Crystal record: MoCoNi2Si5 (I-4m2)

The starting structure is that of NiSi2 (Fm-3m), with 1/3 of the Ni replaced by Co and 1/6 of the Si replaced by Mo in one ordered arrangement.

r2SCAN: meta-GGA DFT (our DFT code), gave the structure
HSE06: hybrid DFT (our DFT code), at the r2SCAN geometry
PBEsol: plane-wave DFT (our DFT code), relaxed for itself
PET-OMat-S: machine-learned potential, relaxed for itself

Computing times, on virtual CPUs of a shared AMD EPYC server
Method | k-points | One run
r2SCAN (our DFT code) | 9×9×9 | 88 s on 1 CPU
r2SCAN (VASP) | 9×9×9 | not given
PBEsol (our DFT code) | 9×9×9 | 52 s on 1 CPU
r2SCAN (our DFT code, second run) | 9×9×9 | 54 s on 1 CPU
HISS (our DFT code) | 9×9×9 | 67 s on 12 CPUs
HSE06 (our DFT code) | 9×9×9 | 76 s on 12 CPUs
PET-OMat-S | n/a | under 1 s on 1 CPU
One run is the wall time to compute the 9-atom cell from scratch, at fixed geometry with those k-points, plus any analysis of its bands, orbitals and charges, which differs between methods.

The properties listed below are for a state with no moment on Co or Ni. HSE06 tends to make a metal's bands too wide and its moments too large, so a GGA is often nearer to measurement. The density of states is a broadened average over interpolated bands, and can be 20% or more from the value at the Fermi level itself.

data_MoCoNi2Si5
_symmetry_space_group_name_H-M 'I-4m2'
_symmetry_Int_Tables_number 119
_cell_length_a 3.763
_cell_length_b 3.763
_cell_length_c 16.906
_cell_angle_alpha 90
_cell_angle_beta 90
_cell_angle_gamma 90
loop_
_atom_site_label
_atom_site_fract_x
_atom_site_fract_y
_atom_site_fract_z
Si1 0.5 0 0.082
Si2 0 0.5 0.0741
Si3 0 0.5 0.25
Co1 0 0 0.5
Ni1 0 0 0.159
Mo1 0.5 0 0.25

Property | r2SCAN | HSE06 | PBEsol | PET-OMat-S
Formation energy (eV/atom) | −0.282 | n/a | −0.384 | −0.293
Volume per atom (Å³) | 13.30 | n/a | 13.23 | 13.57
Bulk modulus (GPa) | n/a | n/a | 188 | 166
Density of states at E_F (states/eV per atom) | 0.37 | 0.27 | 0.42 | n/a
Shear modulus (GPa) | n/a | n/a | 74 | 58
Debye temperature from elasticity (K) | n/a | n/a | 507 | 449
Highest phonon at Γ (cm⁻¹) | n/a | n/a | 411 | 393

It has no band gap in r2SCAN, and the states at the Fermi level are mainly Mo d and Ni d. It has none in HISS or HSE06 either.

At 0 K, PBEsol finds no imaginary vibration at the zone centre.